Relaxed structures: InScSe3

The amount of Cl in InScSe3 was varied, by putting it in place of one Se atom (3-fold site) in cells of 30 and 10 atoms. In each cell the atoms and the lattice relaxed.

Cl substituting for Se (3-fold site) in InScSe3 (P63/mmc), 16.7% Cl, relaxed in PBEsol (GPAW):
10
Lattice="-2.1315 3.6919 0 -2.1315 -3.6919 0 0 0 16.2476" pbc="T T T"
Se -2.132 -1.231 1.437
Sc -2.132 -1.231 4.062
Cl 0 0 4.062
Se -2.132 -1.231 6.686
In 0 0 8.127
Se -2.132 1.231 9.477
Se 0 0 12.186
Sc -2.132 1.231 12.186
Se -2.132 1.231 14.895
In 0 0 16.244
